Relaxed structures: CaMnTe2

A uniaxial stress strained CaMnTe2 along [010]. Positive strain is tensile. Indices refer to the conventional cell of the ordered crystal (C2/m). On the cubic axes of the simpler crystal in which Ca and Mn aren't told apart, [010] is of the type <110>. The atoms and the rest of the lattice relaxed, so that the only stress is the imposed one.

CaMnTe2 (C2/m), -0.75% uniaxial strain along [010], spin-polarized, relaxed in PBE (VASP):
{"group": "C2/m", "cell": {"a": 7.525, "b": 4.274, "c": 7.506, "beta": 109.56}, "sites": [["Ca", "2d", 0, 0.5, 0.5], ["Mn", "2a", 0, 0, 0], ["Te", "4i", 0.2387, 0.5, 0.2219]]}

CaMnTe2 (C2/m), -1.5% uniaxial strain along [010], spin-polarized, relaxed in PBE (VASP):
{"group": "C2/m", "cell": {"a": 7.541, "b": 4.242, "c": 7.518, "beta": 109.48}, "sites": [["Ca", "2d", 0, 0.5, 0.5], ["Mn", "2a", 0, 0, 0], ["Te", "4i", 0.2382, 0.5, 0.2218]]}

CaMnTe2 (C2/m), -2.25% uniaxial strain along [010], spin-polarized, relaxed in PBE (VASP):
{"group": "C2/m", "cell": {"a": 7.556, "b": 4.21, "c": 7.529, "beta": 109.39}, "sites": [["Ca", "2d", 0, 0.5, 0.5], ["Mn", "2a", 0, 0, 0], ["Te", "4i", 0.2377, 0.5, 0.2218]]}

CaMnTe2 (C2/m), -2.25% uniaxial strain along [010], other dimensions held, spin-polarized, relaxed in PBE (VASP):
{"group": "C2/m", "cell": {"a": 7.509, "b": 4.21, "c": 7.493, "beta": 109.62}, "sites": [["Ca", "2d", 0, 0.5, 0.5], ["Mn", "2a", 0, 0, 0], ["Te", "4i", 0.238, 0.5, 0.2219]]}
